Relaxed structures: Mo2PtAg

Superlattices of Mo2PtAg and Mo2NiAg were built with (001) interfaces. Each has n planes of Pt and then n of Ni, and n was varied. Indices refer to the conventional cell of the ordered crystal (Pmm2). Each stands free: its atoms and lattice relaxed, so the two kinds of layer share one in-plane lattice. The two pure crystals are given unstrained, in the same structure.

Mo4NiPtAg2 (Pmm2), 2 + 2 superlattice, unstable to distortion according to a learned potential, relaxed in PBE (VASP):
{"group": "Pmm2", "cell": {"a": 2.718, "b": 4.509, "c": 20.061}, "sites": [["Ag", "1d", 0.5, 0.5, 0.1616], ["Ag", "1d", 0.5, 0.5, 0.4082], ["Ag", "1d", 0.5, 0.5, 0.6617], ["Ag", "1d", 0.5, 0.5, 0.9151], ["Mo", "1a", 0, 0, 0.2161], ["Mo", "1a", 0, 0, 0.4583], ["Mo", "1a", 0, 0, 0.7133], ["Mo", "1a", 0, 0, 0.9704], ["Mo", "1b", 0, 0.5, 0.0412], ["Mo", "1b", 0, 0.5, 0.2878], ["Mo", "1b", 0, 0.5, 0.5352], ["Mo", "1b", 0, 0.5, 0.7886], ["Ni", "1c", 0.5, 0, 0.088], ["Ni", "1c", 0.5, 0, 0.3345], ["Pt", "1c", 0.5, 0, 0.5831], ["Pt", "1c", 0.5, 0, 0.837]]}
